Relaxed structures: Zr2Au

In Zr2Au, one Au atom in 9 was replaced by Ni, Cu or Cd. All runs used one cell of 27 atoms, in which the atoms and the lattice relaxed.

Ni substituting for Au in Zr2Au (I4/mmm), 1 in 9, relaxed in PBE:
27
Lattice="4.9436 -4.9484 -5.8176 -4.9484 4.9436 -5.8176 4.9437 4.9437 -5.8135" pbc="T T T"
Zr 4.927 4.928 -13.585
Zr 1.604 1.605 -13.468
Zr 4.921 1.646 -13.523
Zr 1.645 4.923 -13.523
Au 6.568 3.3 -11.68
Au 3.299 6.569 -11.68
Au 3.299 0.005 -11.614
Au 0.003 3.3 -11.614
Au 3.299 3.3 -11.643
Ni 0.01 0.011 -11.225
Zr 1.639 1.64 -9.794
Zr 8.236 1.635 -9.815
Zr 4.949 1.658 -9.755
Zr 1.657 4.95 -9.755
Zr 1.634 8.237 -9.815
Zr 3.302 -0.021 -7.708
Zr -0.022 3.303 -7.708
Zr 3.34 -3.336 -7.65
Zr -3.337 3.341 -7.65
Zr 3.338 3.339 -7.646
Au 1.625 1.626 -5.903
Au 4.952 1.617 -5.849
Au 1.615 4.953 -5.849
Zr 0.001 0.002 -3.976
Zr 3.271 0.006 -3.962
Zr 0.005 3.272 -3.962
Zr 3.297 3.298 -4.021

Cu substituting for Au in Zr2Au (I4/mmm), 1 in 9, relaxed in PBE:
{"group": "I4/mmm", "cell": {"a": 9.906, "c": 11.645}, "sites": [["Au", "8h", 0.167, 0.167, 0.5], ["Au", "8i", 0, 0.3313, 0], ["Cu", "2a", 0, 0, 0], ["Zr", "4e", 0, 0, 0.3395], ["Zr", "16m", 0.165, 0.165, 0.159], ["Zr", "16n", 0, 0.3333, 0.3396]]}

Cd substituting for Au in Zr2Au (I4/mmm), 1 in 9, relaxed in PBE:
{"group": "I4/mmm", "cell": {"a": 9.916, "c": 11.773}, "sites": [["Au", "8h", 0.1763, 0.1763, 0.5], ["Au", "8i", 0, 0.3196, 0], ["Cd", "2a", 0, 0, 0], ["Zr", "4e", 0, 0, 0.3499], ["Zr", "16m", 0.1653, 0.1653, 0.1678], ["Zr", "16n", 0, 0.3369, 0.3433]]}

Cd substituting for Au in Zr2Au (I4/mmm), 1 in 9, relaxed in r2SCAN:
{"group": "I4/mmm", "cell": {"a": 9.892, "c": 11.743}, "sites": [["Au", "8h", 0.1744, 0.1744, 0.5], ["Au", "8i", 0, 0.3197, 0], ["Cd", "2a", 0, 0, 0], ["Zr", "4e", 0, 0, 0.3476], ["Zr", "16m", 0.166, 0.166, 0.1658], ["Zr", "16n", 0, 0.3364, 0.3434]]}
